Tetragonal TlReS4 from first principles

This crystal was modelled from CsReO4 (I41/amd) by replacing O by S, then replacing Cs by Tl.

PBE: plane-wave DFT (Quantum ESPRESSO), gave the structure
PBE0@PBE: hybrid DFT (GPAW), at the PBE geometry
SevenNet-0: machine-learned potential, relaxed for itself
r2SCAN: meta-GGA DFT (VASP), at the PBE geometry

Computing times, on virtual CPUs of a shared server
Method | k-points | One run
PBE (Quantum ESPRESSO) | 4×4×4 | 2.6 min on 8 CPUs
r2SCAN (VASP) | 4×4×4 | not given
PBE0@PBE (GPAW) | 2×2×2 | not given
SevenNet-0 | n/a | under 1 s on 1 CPU
One run is the wall time to compute the 12-atom cell from scratch, at fixed geometry with those k-points, plus any analysis of its bands, orbitals and charges, which differs between methods.

A machine-learned potential finds that this structure, once disturbed, distorts and gains at least 77 meV per atom. The PBE0@PBE k-mesh misses a band edge, which was reached by a step of 0.42 eV along the PBE bands. Spin-orbit coupling is left out of the properties listed below, though the crystal holds Re and Tl. The formation energy's elemental references include the S8 molecule.

Tetragonal, I41/amd (No. 141, origin choice 1), with a = 6.688 Å, c = 16.908 Å
S 16h (0.236, 0, 0.1772)
Tl 4a (0, 0, 0)
Re 4b (0, 0, 1/2)

Re has 4 S at 2.15 Å.

At 0 K, SevenNet-0 finds it unstable, with imaginary vibration at the zone centre (down to 77i cm⁻¹).

Method | Band gap (eV) | Formation energy (eV/atom) | Volume per atom (Å³)
PBE | 0.84 | −0.237 | 31.51
PBE0@PBE | 2.20 | n/a | n/a
SevenNet-0 | n/a | −0.157 | 27.85
r2SCAN | 0.96 | n/a | n/a

In PBE the gap is indirect; the valence edge is mainly S p; the conduction edge is mainly Re d and S p.